Relaxed structures: LiLa2MoO6

In LiLa2MoO6, one O atom in 24 (site 2 of 3) was replaced by N or S. All runs used one cell of 40 atoms, in which the atoms and the lattice relaxed.

N substituting for O (site 2 of 3) in LiLa2MoO6 (P21/c), 1 in 24, spin-polarized, relaxed in PBEsol:
40
Lattice="5.5306 -5.6792 -0.0001 -5.5693 -5.7172 0.0096 5.5217 0.0251 -7.7983" pbc="T T T"
Li 5.489 -5.679 -7.785
Mo 2.706 -8.515 -7.75
O 4.308 -9.575 -7.452
O 4.341 -3.892 -7.486
O 3.788 -6.912 -7.395
O 9.34 -6.812 -7.406
O 2.199 -8.598 -5.889
La 8.344 -5.353 -5.887
O 2.325 -2.96 -5.914
La 5.363 -2.435 -5.9
La 5.489 -8.235 -5.826
O 0.456 -5.766 -5.773
O 5.988 -5.827 -5.787
La 2.796 -5.411 -5.777
O 4.448 -9.756 -4.27
O 4.476 -4.063 -4.299
O 3.943 -6.781 -4.199
O 3.943 -1.063 -4.226
Li 2.722 -8.528 -3.895
Mo -0.019 -5.685 -3.878
Mo 5.533 -5.672 -3.903
Li 2.745 -2.868 -3.901
O 1.556 -10.32 -3.558
O 1.581 -4.599 -3.551
O 1.038 -7.284 -3.495
O 1.052 -1.626 -3.513
La -0.026 -8.833 -1.977
La -2.858 -6.096 -1.986
O -0.514 -5.597 -1.99
O 5.046 -5.533 -2.023
O 3.256 -8.371 -1.876
La 2.723 -6.005 -1.89
La 0.041 -3.183 -1.93
O 3.227 -2.745 -1.891
O 1.19 -7.445 -0.362
N -3.851 -4.47 -0.361
O 1.702 -4.448 -0.354
O 1.166 -1.762 -0.343
Mo -2.879 -3.02 -0.054
Li 5.484 -5.703 -0.027

N substituting for O (site 2 of 3) in LiLa2MoO6 (P21/c), 1 in 24, spin-polarized, relaxed in r2SCAN:
40
Lattice="5.5874 -5.7018 -0.0041 -5.6256 -5.7392 0.0172 5.586 0.0272 -7.8671" pbc="T T T"
Mo 2.745 -8.541 -7.803
Li 5.542 -5.701 -7.85
O 4.368 -3.902 -7.555
O 4.354 -9.6 -7.529
O 9.458 -6.828 -7.472
O 3.853 -6.941 -7.445
La 8.428 -5.384 -5.952
O 2.352 -2.97 -5.989
La 5.422 -2.447 -5.954
O 2.233 -8.601 -5.94
La 5.553 -8.278 -5.863
O 0.468 -5.769 -5.811
O 6.054 -5.844 -5.825
La 2.831 -5.46 -5.812
O 4.493 -9.803 -4.308
O 4.518 -4.071 -4.339
O 3.995 -1.063 -4.266
O 3.995 -6.802 -4.21
Li 2.748 -8.556 -3.928
Mo -0.013 -5.705 -3.908
Mo 5.598 -5.69 -3.937
Li 2.774 -2.893 -3.934
O 1.574 -10.365 -3.606
O 1.596 -4.622 -3.582
O 1.059 -7.299 -3.517
O 1.071 -1.643 -3.541
O 5.111 -5.556 -2.052
La -0.045 -8.845 -2.001
La -2.88 -6.128 -2.017
O -0.52 -5.635 -2.012
O 3.286 -8.409 -1.871
La 2.767 -6.007 -1.897
La 0.044 -3.188 -1.945
O 3.262 -2.762 -1.905
O 1.229 -7.479 -0.356
N -3.881 -4.479 -0.363
O 1.711 -4.459 -0.355
O 1.189 -1.772 -0.344
Mo -2.917 -3.045 -0.057
Li 5.532 -5.734 -0.033

S substituting for O (site 2 of 3) in LiLa2MoO6 (P21/c), 1 in 24, spin-polarized, relaxed in HSE06:
40
Lattice="5.5915 -5.9472 0.032 -5.6761 -6.0315 -0.0171 5.5637 0.0522 -7.7916" pbc="T T T"
Mo 8.34 -2.938 -7.756
Mo 8.388 -8.724 -7.696
O 4.138 -10.086 -7.367
O 4.413 -3.945 -7.413
O 3.754 -7.36 -7.345
O 9.394 -7.075 -7.309
O 2.096 -9.188 -5.873
La 5.455 -8.565 -5.864
O 2.322 -3 -5.921
La 3.072 -5.545 -5.811
La 8.289 -5.494 -5.775
La 5.488 -2.561 -5.806
O 0.633 -6.254 -5.66
O 5.93 -6.149 -5.689
O 4.568 -10.226 -4.311
O -1.656 -6.991 -4.301
O 4.587 -4.215 -4.28
O 3.907 -7.126 -4.237
Li 2.694 -8.684 -4.047
Mo -0.02 -5.91 -4.016
Mo 5.541 -6.019 -3.772
Li 2.758 -3.21 -3.818
O 1.594 -4.799 -3.569
O 0.987 -7.7 -3.465
O 7.182 -4.995 -3.526
O 0.94 -1.723 -3.464
La -0.014 -9.251 -2.083
La -2.801 -6.562 -2.145
O -0.469 -5.839 -2.1
O 4.888 -5.752 -2.075
La 2.506 -6.325 -1.979
La 0.024 -3.438 -1.919
O 3.354 -2.816 -1.894
O 3.284 -8.727 -1.725
O 1.716 -4.7 -0.408
O 1.168 -7.754 -0.321
S -4.064 -4.86 -0.309
O 1.222 -2.043 -0.349
Li 5.164 -5.881 -0.075
Li 0.081 -6.018 -0.012

S substituting for O (site 2 of 3) in LiLa2MoO6 (P21/c), 1 in 24, spin-polarized, relaxed in PBEsol:
40
Lattice="5.5296 -5.8183 0.0038 -5.6376 -5.9237 -0.0006 5.545 0.0545 -7.7874" pbc="T T T"
Mo 8.276 -2.858 -7.752
Mo 8.317 -8.597 -7.744
O 4.154 -9.886 -7.363
O 3.719 -7.184 -7.374
O 4.387 -3.926 -7.445
O 9.328 -6.935 -7.338
O 2.101 -8.951 -5.876
La 5.458 -8.419 -5.879
O 2.339 -2.922 -5.861
La 2.97 -5.436 -5.771
La 8.275 -5.398 -5.805
La 5.435 -2.504 -5.824
O 0.534 -6.081 -5.719
O 5.922 -5.996 -5.746
O 4.462 -10.012 -4.309
O 4.54 -4.128 -4.273
O 3.906 -6.989 -4.232
O 3.985 -1.014 -4.236
Mo -0.02 -5.823 -3.968
Li 2.741 -8.663 -3.936
Li 2.699 -3.005 -3.883
Mo 5.507 -5.863 -3.825
O 1.5 -10.729 -3.555
O 1.59 -4.711 -3.604
O 0.986 -7.538 -3.485
O 1.013 -1.689 -3.492
La -0.059 -9.063 -2.072
La -2.796 -6.411 -2.106
O -0.478 -5.735 -2.053
O 4.898 -5.665 -2.06
La 2.545 -6.2 -1.963
La 0.021 -3.322 -1.948
O 3.254 -2.804 -1.892
O 3.263 -8.55 -1.837
O 1.129 -7.609 -0.352
O 1.693 -4.58 -0.39
S -4.061 -4.764 -0.29
O 1.135 -1.927 -0.343
Li 5.227 -5.914 -0.076
Li 0.01 -5.845 0

S substituting for O (site 2 of 3) in LiLa2MoO6 (P21/c), 1 in 24, spin-polarized, relaxed in r2SCAN:
40
Lattice="5.598 -5.8859 0.0132 -5.7097 -5.9947 -0.0031 5.6065 0.0609 -7.8212" pbc="T T T"
Mo 8.423 -8.656 -7.751
Mo 8.381 -2.896 -7.794
O 4.44 -3.951 -7.454
O 4.157 -10.014 -7.405
O 3.788 -7.275 -7.396
O 9.452 -7.01 -7.368
O 2.124 -9.094 -5.886
La 5.484 -8.502 -5.892
O 2.36 -2.94 -5.926
La 3.051 -5.519 -5.809
La 8.33 -5.469 -5.822
La 5.533 -2.567 -5.835
O 0.573 -6.185 -5.712
O 5.956 -6.069 -5.734
O 4.524 -10.124 -4.317
O 4.585 -4.174 -4.281
O 4.039 -0.993 -4.277
O 3.94 -7.082 -4.249
Li 2.746 -8.714 -3.999
Mo -0.031 -5.875 -4.017
Li 2.734 -3.085 -3.873
Mo 5.568 -5.94 -3.801
O 7.206 -4.884 -3.557
O 1.589 -4.743 -3.614
O 1 -7.635 -3.494
O 1.008 -1.711 -3.502
La -0.055 -9.135 -2.081
La -2.816 -6.481 -2.124
O -0.468 -5.803 -2.092
O 4.933 -5.741 -2.07
La 2.531 -6.247 -1.989
La 0.026 -3.369 -1.945
O 3.323 -2.805 -1.916
O 3.275 -8.671 -1.777
O 1.691 -4.65 -0.405
O 1.163 -7.665 -0.338
S -4.113 -4.814 -0.285
O 1.2 -1.982 -0.341
Li 5.229 -5.892 -0.067
Li 0.032 -5.929 -0.008
